Relaxed structures: Zr5Ge3

In Zr5Ge3, one Zr atom in 20 (15-fold site) was replaced by Ti, Hf or Ta. All runs used one cell of 32 atoms, in which the atoms and the lattice relaxed.

Zr5Ge3 (P63/mcm), relaxed in HSE06:
{"group": "P6_3/mcm", "cell": {"a": 8.053, "c": 5.602}, "sites": [["Ge", "6g", 0, 0.3885, 0.75], ["Zr", "4d", "1/3", "2/3", 0], ["Zr", "6g", 0, 0.2543, 0.25]]}

Zr5Ge3 (P63/mcm), relaxed in HISS:
{"group": "P6_3/mcm", "cell": {"a": 8.033, "c": 5.599}, "sites": [["Ge", "6g", 0, 0.3886, 0.75], ["Zr", "4d", "1/3", "2/3", 0], ["Zr", "6g", 0, 0.2542, 0.25]]}

Ti substituting for Zr (15-fold site) in Zr5Ge3 (P63/mcm), 1 in 20, relaxed in r2SCAN:
{"group": "Amm2", "cell": {"a": 11.219, "b": 13.901, "c": 8.087}, "sites": [["Ge", "2a", 0, 0, 0.6097], ["Ge", "2b", 0.5, 0, 0.6116], ["Ge", "4c", 0.2472, 0, 0.3875], ["Ge", "4d", 0, 0.1887, 0.1946], ["Ge", "4e", 0.5, 0.1939, 0.1934], ["Ge", "8f", 0.2502, 0.194, 0.8058], ["Ti", "2a", 0, 0, 0.2676], ["Zr", "2b", 0.5, 0, 0.2553], ["Zr", "4c", 0.25, 0, 0.7434], ["Zr", "4d", 0, 0.1266, 0.8724], ["Zr", "4e", 0.5, 0.1268, 0.8729], ["Zr", "8f", 0.1243, 0.1673, 0.5004], ["Zr", "8f", 0.2486, 0.1258, 0.1262], ["Zr", "8f", 0.3746, 0.1667, 0.4994]]}

Ti substituting for Zr (15-fold site) in Zr5Ge3 (P63/mcm), 1 in 20, relaxed in PBEsol:
{"group": "Amm2", "cell": {"a": 11.095, "b": 13.781, "c": 8.019}, "sites": [["Ge", "2a", 0, 0, 0.6084], ["Ge", "2b", 0.5, 0, 0.6105], ["Ge", "4c", 0.247, 0, 0.3886], ["Ge", "4d", 0, 0.1893, 0.1952], ["Ge", "4e", 0.5, 0.1946, 0.1941], ["Ge", "8f", 0.2502, 0.1946, 0.8052], ["Ti", "2a", 0, 0, 0.2662], ["Zr", "2b", 0.5, 0, 0.2545], ["Zr", "4c", 0.2501, 0, 0.7443], ["Zr", "4d", 0, 0.126, 0.8729], ["Zr", "4e", 0.5, 0.1262, 0.8736], ["Zr", "8f", 0.1244, 0.1674, 0.5005], ["Zr", "8f", 0.2486, 0.1252, 0.1256], ["Zr", "8f", 0.3746, 0.1667, 0.4994]]}

Ti substituting for Zr (15-fold site) in Zr5Ge3 (P63/mcm), 1 in 20, relaxed in HSE06:
{"group": "Amm2", "cell": {"a": 11.184, "b": 13.858, "c": 8.058}, "sites": [["Ge", "2a", 0, 0, 0.6108], ["Ge", "2b", 0.5, 0, 0.6093], ["Ge", "4c", 0.2523, 0, 0.3885], ["Ge", "4d", 0, 0.1943, 0.1939], ["Ge", "4e", 0.5, 0.1896, 0.1951], ["Ge", "8f", 0.2499, 0.1944, 0.8053], ["Ti", "2b", 0.5, 0, 0.2663], ["Zr", "2a", 0, 0, 0.2549], ["Zr", "4c", 0.2501, 0, 0.7437], ["Zr", "4d", 0, 0.1267, 0.8731], ["Zr", "4e", 0.5, 0.1263, 0.8729], ["Zr", "8f", 0.1254, 0.1668, 0.4995], ["Zr", "8f", 0.2515, 0.1257, 0.1261], ["Zr", "8f", 0.3757, 0.1671, 0.5001]]}

Hf substituting for Zr (15-fold site) in Zr5Ge3 (P63/mcm), 1 in 20, relaxed in r2SCAN:
{"group": "Amm2", "cell": {"a": 11.229, "b": 13.973, "c": 8.08}, "sites": [["Ge", "2a", 0, 0, 0.611], ["Ge", "2b", 0.5, 0, 0.6123], ["Ge", "4c", 0.2491, 0, 0.3876], ["Ge", "4d", 0, 0.1929, 0.194], ["Ge", "4e", 0.5, 0.1938, 0.1937], ["Ge", "8f", 0.2501, 0.1938, 0.8062], ["Hf", "2a", 0, 0, 0.2558], ["Zr", "2b", 0.5, 0, 0.2549], ["Zr", "4c", 0.2501, 0, 0.7447], ["Zr", "4d", 0, 0.1268, 0.8729], ["Zr", "4e", 0.5, 0.1272, 0.8728], ["Zr", "8f", 0.1249, 0.1669, 0.5002], ["Zr", "8f", 0.2494, 0.1269, 0.1273], ["Zr", "8f", 0.3749, 0.1666, 0.4999]]}

Hf substituting for Zr (15-fold site) in Zr5Ge3 (P63/mcm), 1 in 20, relaxed in PBEsol:
{"group": "Amm2", "cell": {"a": 11.106, "b": 13.855, "c": 8.011}, "sites": [["Ge", "2a", 0, 0, 0.6101], ["Ge", "2b", 0.5, 0, 0.6111], ["Ge", "4c", 0.2493, 0, 0.3889], ["Ge", "4d", 0, 0.1937, 0.1946], ["Ge", "4e", 0.5, 0.1944, 0.1944], ["Ge", "8f", 0.2501, 0.1944, 0.8056], ["Hf", "2a", 0, 0, 0.2543], ["Zr", "2b", 0.5, 0, 0.2538], ["Zr", "4c", 0.2501, 0, 0.7458], ["Zr", "4d", 0, 0.1263, 0.8735], ["Zr", "4e", 0.5, 0.1267, 0.8734], ["Zr", "8f", 0.1249, 0.1669, 0.5002], ["Zr", "8f", 0.2494, 0.1264, 0.1267], ["Zr", "8f", 0.3749, 0.1666, 0.4999]]}

Hf substituting for Zr (15-fold site) in Zr5Ge3 (P63/mcm), 1 in 20, relaxed in HSE06:
{"group": "Amm2", "cell": {"a": 11.197, "b": 13.935, "c": 8.053}, "sites": [["Ge", "2a", 0, 0, 0.6104], ["Ge", "2b", 0.5, 0, 0.6114], ["Ge", "4c", 0.2494, 0, 0.3886], ["Ge", "4d", 0, 0.1937, 0.1944], ["Ge", "4e", 0.5, 0.1943, 0.1942], ["Ge", "8f", 0.2501, 0.1942, 0.8058], ["Hf", "2a", 0, 0, 0.2547], ["Zr", "2b", 0.5, 0, 0.2545], ["Zr", "4c", 0.2501, 0, 0.7452], ["Zr", "4d", 0, 0.1267, 0.873], ["Zr", "4e", 0.5, 0.1271, 0.873], ["Zr", "8f", 0.125, 0.1669, 0.5002], ["Zr", "8f", 0.2496, 0.1269, 0.1272], ["Zr", "8f", 0.3749, 0.1666, 0.4999]]}

Ta substituting for Zr (15-fold site) in Zr5Ge3 (P63/mcm), 1 in 20, relaxed in r2SCAN:
{"group": "Amm2", "cell": {"a": 11.201, "b": 13.885, "c": 8.097}, "sites": [["Ge", "2a", 0, 0, 0.6112], ["Ge", "2b", 0.5, 0, 0.6116], ["Ge", "4c", 0.2456, 0, 0.3878], ["Ge", "4d", 0, 0.1901, 0.195], ["Ge", "4e", 0.5, 0.1938, 0.1929], ["Ge", "8f", 0.2501, 0.194, 0.8058], ["Ta", "2a", 0, 0, 0.2687], ["Zr", "2b", 0.5, 0, 0.2553], ["Zr", "4c", 0.2511, 0, 0.7423], ["Zr", "4d", 0, 0.126, 0.8739], ["Zr", "4e", 0.5, 0.1268, 0.8727], ["Zr", "8f", 0.1241, 0.1672, 0.5003], ["Zr", "8f", 0.2472, 0.1253, 0.1258], ["Zr", "8f", 0.3744, 0.1667, 0.4991]]}

Ta substituting for Zr (15-fold site) in Zr5Ge3 (P63/mcm), 1 in 20, relaxed in PBEsol:
{"group": "Amm2", "cell": {"a": 11.078, "b": 13.767, "c": 8.029}, "sites": [["Ge", "2a", 0, 0, 0.6106], ["Ge", "2b", 0.5, 0, 0.6106], ["Ge", "4c", 0.246, 0, 0.3886], ["Ge", "4d", 0, 0.1909, 0.1956], ["Ge", "4e", 0.5, 0.1945, 0.1936], ["Ge", "8f", 0.2501, 0.1946, 0.8051], ["Ta", "2a", 0, 0, 0.2675], ["Zr", "2b", 0.5, 0, 0.2546], ["Zr", "4c", 0.251, 0, 0.743], ["Zr", "4d", 0, 0.1255, 0.8747], ["Zr", "4e", 0.5, 0.1262, 0.8734], ["Zr", "8f", 0.1242, 0.1672, 0.5004], ["Zr", "8f", 0.2472, 0.1247, 0.1252], ["Zr", "8f", 0.3745, 0.1668, 0.4991]]}

Ta substituting for Zr (15-fold site) in Zr5Ge3 (P63/mcm), 1 in 20, relaxed in HSE06:
{"group": "Amm2", "cell": {"a": 11.166, "b": 13.851, "c": 8.066}, "sites": [["Ge", "2a", 0, 0, 0.6106], ["Ge", "2b", 0.5, 0, 0.6108], ["Ge", "4c", 0.2461, 0, 0.3886], ["Ge", "4d", 0, 0.1909, 0.1953], ["Ge", "4e", 0.5, 0.1942, 0.1935], ["Ge", "8f", 0.2501, 0.1944, 0.8054], ["Ta", "2a", 0, 0, 0.2671], ["Zr", "2b", 0.5, 0, 0.2549], ["Zr", "4c", 0.251, 0, 0.7428], ["Zr", "4d", 0, 0.1262, 0.874], ["Zr", "4e", 0.5, 0.1267, 0.8729], ["Zr", "8f", 0.1241, 0.1671, 0.5002], ["Zr", "8f", 0.2475, 0.1255, 0.1259], ["Zr", "8f", 0.3744, 0.1668, 0.4991]]}

Ta substituting for Zr (15-fold site) in Zr5Ge3 (P63/mcm), 1 in 20, relaxed in HISS:
{"group": "Amm2", "cell": {"a": 11.156, "b": 13.819, "c": 8.044}, "sites": [["Ge", "2a", 0, 0, 0.6103], ["Ge", "2b", 0.5, 0, 0.6106], ["Ge", "4c", 0.2461, 0, 0.3889], ["Ge", "4d", 0, 0.191, 0.1954], ["Ge", "4e", 0.5, 0.1943, 0.1936], ["Ge", "8f", 0.2501, 0.1945, 0.8054], ["Ta", "2a", 0, 0, 0.2665], ["Zr", "2b", 0.5, 0, 0.2546], ["Zr", "4c", 0.251, 0, 0.743], ["Zr", "4d", 0, 0.1261, 0.8741], ["Zr", "4e", 0.5, 0.1267, 0.873], ["Zr", "8f", 0.1241, 0.167, 0.5001], ["Zr", "8f", 0.2475, 0.1255, 0.1259], ["Zr", "8f", 0.3744, 0.1668, 0.4992]]}
